Computed properties of Sr3CuFe2O6 (Pmmm)

The starting structure is that of SrFeO2 (P4/mmm), with 1/3 of the Fe replaced by Cu in one ordered arrangement.

How was it computed?
We optimised the atoms and lattice with plane-wave PBEsol in VASP, keeping the symmetry. For comparison we relaxed it with the machine-learned potential CHGNet 0.3.0.

Computing times, on virtual CPUs of a shared server
Method | k-points | One run
PBEsol (VASP) | 9×8×3 | 3.5 min on 12 CPUs
CHGNet 0.3.0 | n/a | under 1 s on 1 CPU
One run is the wall time to compute the 12-atom cell from scratch, at fixed geometry with those k-points, plus any analysis of its bands, orbitals and charges, which differs between methods.

PBEsol often misses the gap of magnetic compounds like this one. The density of states is a broadened average over interpolated bands, and can be 20% or more from the value at the Fermi level itself. The spins were started parallel, and another order may lie lower.

Where are the atoms?
{"space_group": "Pmmm (No. 47)", "abc_angstrom": [3.429, 3.794, 12.154], "angles": [90, 90, 90], "sites": [["O", "2r", 0, 0.5, 0.1583], ["O", "1a", 0, 0, 0], ["O", "2q", 0, 0, 0.3079], ["O", "1g", 0, 0.5, 0.5], ["Fe", "2q", 0, 0, 0.1595], ["Cu", "1c", 0, 0, 0.5], ["Sr", "1f", 0.5, 0.5, 0], ["Sr", "2t", 0.5, 0.5, 0.3342]]}

What does the calculation predict?
Formation energy (eV/atom): PBEsol gives −1.981
Bulk modulus (GPa): CHGNet 0.3.0 gives 94
Density of states within 0.4 eV of E_F (states/eV per atom): PBEsol gives 0.32

What is known of its stability?
At 0 K, CHGNet 0.3.0 finds it unstable, with imaginary vibration at the zone centre (down to 58i cm⁻¹).